Relaxed structures: ZnTe

A uniaxial stress strained ZnTe along [11-20]. Positive strain is tensile. The atoms and the rest of the lattice relaxed, so that the only stress is the imposed one.

ZnTe (P63mc), relaxed in LDA (GPAW):
{"group": "P6_3mc", "cell": {"a": 4.214, "c": 6.942}, "sites": [["Te", "2b", "1/3", "2/3", 0.3792], ["Zn", "2b", "1/3", "2/3", 0.0058]]}

ZnTe (P63mc), -1.5% uniaxial strain along [11-20], relaxed in r2SCAN (VASP):
{"group": "Cmc2_1", "cell": {"a": 4.248, "b": 7.51, "c": 7.116}, "sites": [["Te", "4a", 0, 0.3361, 0.1214], ["Zn", "4a", 0, 0.333, 0.4936]]}

ZnTe (P63mc), -1.5% uniaxial strain along [11-20], relaxed in PBEsol (VASP):
{"group": "Cmc2_1", "cell": {"a": 4.216, "b": 7.457, "c": 7.063}, "sites": [["Te", "4a", 0, 0.3359, 0.1213], ["Zn", "4a", 0, 0.3335, 0.4937]]}

ZnTe (P63mc), -1.5% uniaxial strain along [11-20], relaxed in LDA (GPAW):
{"group": "Cmc2_1", "cell": {"a": 4.151, "b": 7.34, "c": 6.959}, "sites": [["Te", "4a", 0, 0.3362, 0.1214], ["Zn", "4a", 0, 0.3331, 0.4936]]}

ZnTe (P63mc), -0.75% uniaxial strain along [11-20], relaxed in r2SCAN (VASP):
{"group": "Cmc2_1", "cell": {"a": 4.281, "b": 7.49, "c": 7.106}, "sites": [["Te", "4a", 0, 0.3349, 0.121], ["Zn", "4a", 0, 0.3329, 0.494]]}

ZnTe (P63mc), -0.75% uniaxial strain along [11-20], relaxed in PBEsol (VASP):
{"group": "Cmc2_1", "cell": {"a": 4.248, "b": 7.436, "c": 7.055}, "sites": [["Te", "4a", 0, 0.3347, 0.121], ["Zn", "4a", 0, 0.3333, 0.494]]}

ZnTe (P63mc), -0.75% uniaxial strain along [11-20], relaxed in LDA (GPAW):
{"group": "Cmc2_1", "cell": {"a": 4.182, "b": 7.319, "c": 6.951}, "sites": [["Te", "4a", 0, 0.3348, 0.1211], ["Zn", "4a", 0, 0.3332, 0.4939]]}

ZnTe (P63mc), +0.75% uniaxial strain along [11-20], relaxed in r2SCAN (VASP):
{"group": "Cmc2_1", "cell": {"a": 4.345, "b": 7.449, "c": 7.087}, "sites": [["Te", "4a", 0, 0.3318, 0.6204], ["Zn", "4a", 0, 0.3336, 0.9946]]}

ZnTe (P63mc), +0.75% uniaxial strain along [11-20], relaxed in PBEsol (VASP):
{"group": "Cmc2_1", "cell": {"a": 4.312, "b": 7.392, "c": 7.037}, "sites": [["Te", "4a", 0, 0.3319, 0.6204], ["Zn", "4a", 0, 0.3334, 0.9946]]}

ZnTe (P63mc), +0.75% uniaxial strain along [11-20], relaxed in LDA (GPAW):
{"group": "Cmc2_1", "cell": {"a": 4.245, "b": 7.277, "c": 6.934}, "sites": [["Te", "4a", 0, 0.3318, 0.6205], ["Zn", "4a", 0, 0.3335, 0.9945]]}

ZnTe (P63mc), +1.5% uniaxial strain along [11-20], relaxed in r2SCAN (VASP):
{"group": "Cmc2_1", "cell": {"a": 4.378, "b": 7.427, "c": 7.079}, "sites": [["Te", "4a", 0, 0.3304, 0.6201], ["Zn", "4a", 0, 0.3338, 0.9949]]}

ZnTe (P63mc), +1.5% uniaxial strain along [11-20], relaxed in PBEsol (VASP):
{"group": "Cmc2_1", "cell": {"a": 4.345, "b": 7.369, "c": 7.029}, "sites": [["Te", "4a", 0, 0.3306, 0.6202], ["Zn", "4a", 0, 0.3334, 0.9948]]}

ZnTe (P63mc), +1.5% uniaxial strain along [11-20], relaxed in LDA (GPAW):
{"group": "Cmc2_1", "cell": {"a": 4.277, "b": 7.255, "c": 6.925}, "sites": [["Te", "4a", 0, 0.3302, 0.6202], ["Zn", "4a", 0, 0.3338, 0.9948]]}

ZnTe (P63mc), +1.5% uniaxial strain along [11-20], other dimensions held, relaxed in r2SCAN (VASP):
{"group": "Cmc2_1", "cell": {"a": 4.378, "b": 7.47, "c": 7.096}, "sites": [["Te", "4a", 0, 0.3311, 0.6201], ["Zn", "4a", 0, 0.3339, 0.9949]]}

ZnTe (P63mc), +1.5% uniaxial strain along [11-20], other dimensions held, relaxed in PBEsol (VASP):
{"group": "Cmc2_1", "cell": {"a": 4.345, "b": 7.414, "c": 7.046}, "sites": [["Te", "4a", 0, 0.3316, 0.62], ["Zn", "4a", 0, 0.3332, 0.995]]}

ZnTe (P63mc), +1.5% uniaxial strain along [11-20], other dimensions held, relaxed in LDA (GPAW):
{"group": "Cmc2_1", "cell": {"a": 4.277, "b": 7.298, "c": 6.942}, "sites": [["Te", "4a", 0, 0.3313, 0.6202], ["Zn", "4a", 0, 0.3336, 0.9948]]}
